Relaxed structures: MgPb3S2Se2

In MgPb3S2Se2, every Pb atom was replaced by Ge, Cd, Sn or Hg. Each began in the structure of MgPb3S2Se2, and the atoms and the lattice relaxed within its symmetry.

MgPb3S2Se2 (R-3m), relaxed in r2SCAN:
{"group": "R-3m", "cell": {"a": 4.142, "c": 41.524}, "sites": [["Mg", "3a", 0, 0, 0], ["Pb", "3b", 0, 0, 0.5], ["Pb", "6c", 0, 0, 0.2573], ["S", "6c", 0, 0, 0.3658], ["Se", "6c", 0, 0, 0.1213]]}

MgPb3S2Se2 (R-3m), relaxed in PBEsol:
{"group": "R-3m", "cell": {"a": 4.107, "c": 40.966}, "sites": [["Mg", "3a", 0, 0, 0], ["Pb", "3b", 0, 0, 0.5], ["Pb", "6c", 0, 0, 0.2574], ["S", "6c", 0, 0, 0.3658], ["Se", "6c", 0, 0, 0.1213]]}

MgGe3S2Se2 (R-3m), unstable to distortion according to a learned potential, relaxed in PBEsol:
{"group": "R-3m", "cell": {"a": 3.85, "c": 37.571}, "sites": [["Ge", "3b", 0, 0, 0.5], ["Ge", "6c", 0, 0, 0.2538], ["Mg", "3a", 0, 0, 0], ["S", "6c", 0, 0, 0.3714], ["Se", "6c", 0, 0, 0.1229]]}

MgCd3S2Se2 (R-3m), relaxed in r2SCAN:
{"group": "R-3m", "cell": {"a": 3.896, "c": 38.311}, "sites": [["Cd", "3b", 0, 0, 0.5], ["Cd", "6c", 0, 0, 0.2545], ["Mg", "3a", 0, 0, 0], ["S", "6c", 0, 0, 0.3708], ["Se", "6c", 0, 0, 0.1227]]}

MgCd3S2Se2 (R-3m), relaxed in PBEsol:
{"group": "R-3m", "cell": {"a": 3.862, "c": 37.966}, "sites": [["Cd", "3b", 0, 0, 0.5], ["Cd", "6c", 0, 0, 0.2547], ["Mg", "3a", 0, 0, 0], ["S", "6c", 0, 0, 0.371], ["Se", "6c", 0, 0, 0.1226]]}

MgSn3S2Se2 (R-3m), relaxed in r2SCAN:
{"group": "R-3m", "cell": {"a": 4.074, "c": 40.57}, "sites": [["Mg", "3a", 0, 0, 0], ["S", "6c", 0, 0, 0.3672], ["Se", "6c", 0, 0, 0.1217], ["Sn", "3b", 0, 0, 0.5], ["Sn", "6c", 0, 0, 0.2563]]}

MgSn3S2Se2 (R-3m), relaxed in PBEsol:
{"group": "R-3m", "cell": {"a": 4.039, "c": 40.086}, "sites": [["Mg", "3a", 0, 0, 0], ["S", "6c", 0, 0, 0.3672], ["Se", "6c", 0, 0, 0.1216], ["Sn", "3b", 0, 0, 0.5], ["Sn", "6c", 0, 0, 0.2565]]}

MgHg3S2Se2 (R-3m), unstable to distortion according to a learned potential, relaxed in PBEsol:
{"group": "R-3m", "cell": {"a": 3.881, "c": 38.536}, "sites": [["Hg", "3b", 0, 0, 0.5], ["Hg", "6c", 0, 0, 0.255], ["Mg", "3a", 0, 0, 0], ["S", "6c", 0, 0, 0.3699], ["Se", "6c", 0, 0, 0.1225]]}

MgHg3S2Se2 (R-3m), held on the lattice of MgPb3S2Se2, relaxed in r2SCAN:
{"group": "R-3m", "cell": {"a": 4.142, "c": 41.521}, "sites": [["Hg", "3b", 0, 0, 0.5], ["Hg", "6c", 0, 0, 0.2546], ["Mg", "3a", 0, 0, 0], ["S", "6c", 0, 0, 0.3698], ["Se", "6c", 0, 0, 0.1223]]}

MgHg3S2Se2 (R-3m), held on the lattice of MgPb3S2Se2, relaxed in PBEsol:
{"group": "R-3m", "cell": {"a": 4.107, "c": 40.96}, "sites": [["Hg", "3b", 0, 0, 0.5], ["Hg", "6c", 0, 0, 0.2544], ["Mg", "3a", 0, 0, 0], ["S", "6c", 0, 0, 0.3705], ["Se", "6c", 0, 0, 0.1226]]}
